Relaxed structures: Pt3Ge

In Pt3Ge, a fraction x of the Ge atoms was replaced by Si. Every composition used one cell of 16 atoms with 4 of these sites, and the atoms and the lattice relaxed.

Pt3Ge (I4/mcm), relaxed in r2SCAN+SOC:
{"group": "I4/mcm", "cell": {"a": 5.53, "c": 7.98}, "sites": [["Ge", "4b", 0, 0.5, 0.25], ["Pt", "4a", 0, 0, 0.25], ["Pt", "8h", 0.1921, 0.3079, 0]]}

Pt3Ge (I4/mcm), relaxed in HSE06:
{"group": "I4/mcm", "cell": {"a": 5.515, "c": 7.958}, "sites": [["Ge", "4b", 0, 0.5, 0.25], ["Pt", "4a", 0, 0, 0.25], ["Pt", "8h", 0.193, 0.307, 0]]}

Pt3Ge (I4/mcm), relaxed in HSE12s:
{"group": "I4/mcm", "cell": {"a": 5.504, "c": 7.946}, "sites": [["Ge", "4b", 0, 0.5, 0.25], ["Pt", "4a", 0, 0, 0.25], ["Pt", "8h", 0.1915, 0.3085, 0]]}

Pt12SiGe3 (P-42m), unstable to distortion according to a learned potential, relaxed in PBEsol:
{"group": "P-42m", "cell": {"a": 5.481, "c": 7.937}, "sites": [["Ge", "1a", 0, 0, 0], ["Ge", "1b", 0.5, 0.5, 0.5], ["Ge", "1d", 0.5, 0.5, 0], ["Pt", "2e", 0, 0.5, 0], ["Pt", "2f", 0, 0.5, 0.5], ["Pt", "4n", 0.1903, 0.1903, 0.7437], ["Pt", "4n", 0.3068, 0.3068, 0.2501], ["Si", "1c", 0, 0, 0.5]]}

Pt12SiGe3 (P-42m), unstable to distortion according to a learned potential, relaxed in HSE06:
{"group": "P-42m", "cell": {"a": 5.5, "c": 7.932}, "sites": [["Ge", "1a", 0, 0, 0], ["Ge", "1b", 0.5, 0.5, 0.5], ["Ge", "1d", 0.5, 0.5, 0], ["Pt", "2e", 0, 0.5, 0], ["Pt", "2f", 0, 0.5, 0.5], ["Pt", "4n", 0.1873, 0.1873, 0.7431], ["Pt", "4n", 0.3097, 0.3097, 0.25], ["Si", "1c", 0, 0, 0.5]]}

Pt12SiGe3 (P-42m), unstable to distortion according to a learned potential, relaxed in HSE12s:
{"group": "P-42m", "cell": {"a": 5.491, "c": 7.916}, "sites": [["Ge", "1a", 0, 0, 0], ["Ge", "1b", 0.5, 0.5, 0.5], ["Ge", "1d", 0.5, 0.5, 0], ["Pt", "2e", 0, 0.5, 0], ["Pt", "2f", 0, 0.5, 0.5], ["Pt", "4n", 0.1861, 0.1861, 0.743], ["Pt", "4n", 0.3109, 0.3109, 0.25], ["Si", "1c", 0, 0, 0.5]]}

Pt6SiGe (I-42m), relaxed in r2SCAN:
{"group": "I-42m", "cell": {"a": 5.504, "c": 7.931}, "sites": [["Ge", "2b", 0, 0, 0.5], ["Pt", "4c", 0, 0.5, 0], ["Pt", "8i", 0.1847, 0.1847, 0.7569], ["Si", "2a", 0, 0, 0]]}

Pt6SiGe (I-42m), relaxed in r2SCAN+SOC:
{"group": "I-42m", "cell": {"a": 5.501, "c": 7.928}, "sites": [["Ge", "2b", 0, 0, 0.5], ["Pt", "4c", 0, 0.5, 0], ["Pt", "8i", 0.1853, 0.1853, 0.7568], ["Si", "2a", 0, 0, 0]]}

Pt6SiGe (I-42m), relaxed in HSE06:
{"group": "I-42m", "cell": {"a": 5.488, "c": 7.9}, "sites": [["Ge", "2b", 0, 0, 0.5], ["Pt", "4c", 0, 0.5, 0], ["Pt", "8i", 0.1855, 0.1855, 0.7567], ["Si", "2a", 0, 0, 0]]}

Pt6SiGe (I-42m), relaxed in HSE12s:
{"group": "I-42m", "cell": {"a": 5.479, "c": 7.881}, "sites": [["Ge", "2b", 0, 0, 0.5], ["Pt", "4c", 0, 0.5, 0], ["Pt", "8i", 0.1845, 0.1845, 0.7568], ["Si", "2a", 0, 0, 0]]}

Pt12Si3Ge (P-42m), unstable to distortion according to a learned potential, relaxed in PBEsol:
{"group": "P-42m", "cell": {"a": 5.455, "c": 7.869}, "sites": [["Ge", "1a", 0, 0, 0], ["Pt", "2e", 0, 0.5, 0], ["Pt", "2f", 0, 0.5, 0.5], ["Pt", "4n", 0.1871, 0.1871, 0.7439], ["Pt", "4n", 0.3153, 0.3153, 0.25], ["Si", "1b", 0.5, 0.5, 0.5], ["Si", "1c", 0, 0, 0.5], ["Si", "1d", 0.5, 0.5, 0]]}

Pt12Si3Ge (P-42m), unstable to distortion according to a learned potential, relaxed in HSE06:
{"group": "P-42m", "cell": {"a": 5.481, "c": 7.843}, "sites": [["Ge", "1a", 0, 0, 0], ["Pt", "2e", 0, 0.5, 0], ["Pt", "2f", 0, 0.5, 0.5], ["Pt", "4n", 0.1848, 0.1848, 0.7435], ["Pt", "4n", 0.3177, 0.3177, 0.25], ["Si", "1b", 0.5, 0.5, 0.5], ["Si", "1c", 0, 0, 0.5], ["Si", "1d", 0.5, 0.5, 0]]}

Pt12Si3Ge (P-42m), unstable to distortion according to a learned potential, relaxed in HSE12s:
{"group": "P-42m", "cell": {"a": 5.473, "c": 7.823}, "sites": [["Ge", "1a", 0, 0, 0], ["Pt", "2e", 0, 0.5, 0], ["Pt", "2f", 0, 0.5, 0.5], ["Pt", "4n", 0.184, 0.184, 0.7434], ["Pt", "4n", 0.3185, 0.3185, 0.25], ["Si", "1b", 0.5, 0.5, 0.5], ["Si", "1c", 0, 0, 0.5], ["Si", "1d", 0.5, 0.5, 0]]}

Pt3Si (I4/mcm), relaxed in r2SCAN:
{"group": "I4/mcm", "cell": {"a": 5.489, "c": 7.823}, "sites": [["Pt", "4a", 0, 0, 0.25], ["Pt", "8h", 0.1811, 0.3189, 0], ["Si", "4b", 0, 0.5, 0.25]]}

Pt3Si (I4/mcm), relaxed in PBEsol:
{"group": "I4/mcm", "cell": {"a": 5.446, "c": 7.823}, "sites": [["Pt", "4a", 0, 0, 0.25], ["Pt", "8h", 0.1839, 0.3161, 0], ["Si", "4b", 0, 0.5, 0.25]]}

Pt3Si (I4/mcm), relaxed in r2SCAN+SOC:
{"group": "I4/mcm", "cell": {"a": 5.485, "c": 7.818}, "sites": [["Pt", "4a", 0, 0, 0.25], ["Pt", "8h", 0.1817, 0.3183, 0], ["Si", "4b", 0, 0.5, 0.25]]}

Pt3Si (I4/mcm), relaxed in HSE06:
{"group": "I4/mcm", "cell": {"a": 5.472, "c": 7.792}, "sites": [["Pt", "4a", 0, 0, 0.25], ["Pt", "8h", 0.1816, 0.3184, 0], ["Si", "4b", 0, 0.5, 0.25]]}

Pt3Si (I4/mcm), relaxed in HSE12s:
{"group": "I4/mcm", "cell": {"a": 5.465, "c": 7.77}, "sites": [["Pt", "4a", 0, 0, 0.25], ["Pt", "8h", 0.181, 0.319, 0], ["Si", "4b", 0, 0.5, 0.25]]}
